Relaxed structures: YRhNiB2C

Films of YRhNiB2C with (100) faces were cut to different thicknesses. Each has the bulk's composition, and bare surfaces. The in-plane lattice was held at the bulk's, and all atoms relaxed.

The (100) surface of YRhNiB2C (I-4m2), 3.6 Å film, relaxed in r2SCAN:
12
Lattice="3.6088 0 0 0 10.5526 0 0 0 14.7946" pbc="T T F"
Rh 0 8.061 6.372
C 1.804 0.04 6.612
B 1.804 9.112 6.623
Ni 0 2.47 6.678
Y 1.804 5.198 6.682
B 1.804 1.501 6.813
B 0 6.778 7.982
Ni 1.804 7.746 8.116
Y 0 10.474 8.112
B 0 3.835 8.171
C 0 5.316 8.182
Rh 1.804 2.784 8.423

The (100) surface of YRhNiB2C (I-4m2), 3.6 Å film, relaxed in PBEsol:
12
Lattice="3.5892 0 0 0 10.4957 0 0 0 14.7946" pbc="T T F"
Rh 0 7.996 6.371
C 1.795 0.039 6.569
B 1.795 9.053 6.605
Ni 0 2.47 6.673
Y 1.795 5.18 6.733
B 1.795 1.501 6.789
B 0 6.749 8.005
Ni 1.795 7.718 8.122
Y 0 10.428 8.062
B 0 3.806 8.19
C 0 5.287 8.226
Rh 1.795 2.748 8.424

The (100) surface of YRhNiB2C (I-4m2), 5.4 Å film, relaxed in r2SCAN:
18
Lattice="3.6088 0 0 0 10.5526 0 0 0 16.5892" pbc="T T F"
C 1.804 10.533 6.443
Rh 0 7.965 6.482
B 1.804 1.413 6.622
Ni 0 2.488 6.578
Y 1.804 5.365 6.637
B 1.804 9.077 6.562
Rh 1.804 2.691 8.295
B 0 3.787 8.295
C 0 5.319 8.295
B 0 6.869 8.295
Ni 1.804 7.93 8.295
Y 0 10.523 8.295
B 1.804 1.413 9.968
Ni 0 2.488 10.011
Y 1.804 5.365 9.952
B 1.804 9.077 10.028
Rh 0 7.965 10.107
C 1.804 10.533 10.146

The (100) surface of YRhNiB2C (I-4m2), 5.4 Å film, relaxed in PBEsol:
18
Lattice="3.5892 0 0 0 10.4957 0 0 0 16.5892" pbc="T T F"
Rh 0 7.918 6.488
C 1.795 10.481 6.45
B 1.795 1.424 6.622
Ni 0 2.474 6.579
B 1.795 9.023 6.569
Y 1.795 5.327 6.651
Rh 1.795 2.68 8.295
B 0 3.76 8.295
C 0 5.289 8.295
B 0 6.834 8.295
Ni 1.795 7.884 8.295
Y 0 10.465 8.295
Y 1.795 5.327 9.938
B 1.795 1.424 9.968
Ni 0 2.474 10.01
B 1.795 9.023 10.02
Rh 0 7.918 10.101
C 1.795 10.481 10.139

The (100) surface of YRhNiB2C (I-4m2), 7.2 Å film, relaxed in r2SCAN:
24
Lattice="3.6088 0 0 0 10.5526 0 0 0 18.3838" pbc="T T F"
C 1.804 10.538 6.44
Rh 0 7.978 6.457
B 1.804 1.427 6.604
Ni 0 2.48 6.568
B 1.804 9.076 6.561
Y 1.804 5.324 6.695
B 0 6.834 8.222
Y 0 10.534 8.206
Rh 1.804 2.653 8.303
B 0 3.782 8.271
C 0 5.304 8.271
Ni 1.804 7.938 8.272
C 1.804 0.028 10.113
Ni 0 2.662 10.112
Rh 0 7.929 10.08
B 1.804 9.059 10.113
B 1.804 1.558 10.162
Y 1.804 5.258 10.178
Y 0 0.048 11.688
B 0 3.8 11.823
B 0 6.703 11.78
Ni 1.804 7.756 11.815
Rh 1.804 2.702 11.927
C 0 5.262 11.943

The (100) surface of YRhNiB2C (I-4m2), 7.2 Å film, relaxed in PBEsol:
24
Lattice="3.5892 0 0 0 10.4957 0 0 0 18.3838" pbc="T T F"
C 1.795 10.485 6.435
Rh 0 7.926 6.461
B 1.795 1.435 6.602
Ni 0 2.474 6.576
B 1.795 9.019 6.557
Y 1.795 5.287 6.739
B 0 6.804 8.228
Y 0 10.475 8.19
Rh 1.795 2.639 8.309
B 0 3.756 8.286
C 0 5.277 8.308
Ni 1.795 7.894 8.271
C 1.795 0.029 10.076
Ni 0 2.646 10.113
Rh 0 7.887 10.075
B 1.795 9.004 10.098
B 1.795 1.556 10.156
Y 1.795 5.228 10.194
Y 0 0.039 11.645
B 0 3.771 11.827
B 0 6.682 11.782
Ni 1.795 7.722 11.808
Rh 1.795 2.678 11.923
C 0 5.237 11.948
